Relaxed structures: AgCuIn2Te4

In AgCuIn2Te4, one In atom in 8 (site 1 of 2) was replaced by Ti or Ge. All runs used one cell of 32 atoms, in which the atoms and the lattice relaxed.

Ti substituting for In (site 1 of 2) in AgCuIn2Te4 (I-4), 1 in 8, spin-polarized, relaxed in PBEsol (Quantum ESPRESSO):
{"group": "I-4", "cell": {"a": 8.899, "c": 25.115}, "sites": [["Ag", "8g", 0.2434, 0.7531, 0.6237], ["Cu", "4e", 0, 0, 0.2486], ["Cu", "4f", 0, 0.5, 0.5002], ["In", "2a", 0, 0, 0], ["In", "2c", 0, 0.5, 0.25], ["In", "2d", 0, 0.5, 0.75], ["In", "8g", 0.2495, 0.7495, 0.8756], ["Te", "8g", 0.0006, 0.7442, 0.5557], ["Te", "8g", 0.0037, 0.2311, 0.3094], ["Te", "8g", 0.0069, 0.7323, 0.0597], ["Te", "8g", 0.0074, 0.2341, 0.811], ["Ti", "2b", 0, 0, 0.5]]}

Ge substituting for In (site 1 of 2) in AgCuIn2Te4 (I-4), 1 in 8, relaxed in PBEsol (Quantum ESPRESSO):
{"group": "I-4", "cell": {"a": 8.904, "c": 25.165}, "sites": [["Ag", "8g", 0.2448, 0.7527, 0.6241], ["Cu", "4e", 0, 0, 0.249], ["Cu", "4f", 0, 0.5, 0.0012], ["Ge", "2b", 0, 0, 0.5], ["In", "2a", 0, 0, 0], ["In", "2c", 0, 0.5, 0.25], ["In", "2d", 0, 0.5, 0.75], ["In", "8g", 0.248, 0.2513, 0.6247], ["Te", "8g", 0.0033, 0.2315, 0.3096], ["Te", "8g", 0.0034, 0.734, 0.5572], ["Te", "8g", 0.005, 0.7339, 0.0605], ["Te", "8g", 0.0068, 0.2336, 0.8104]]}
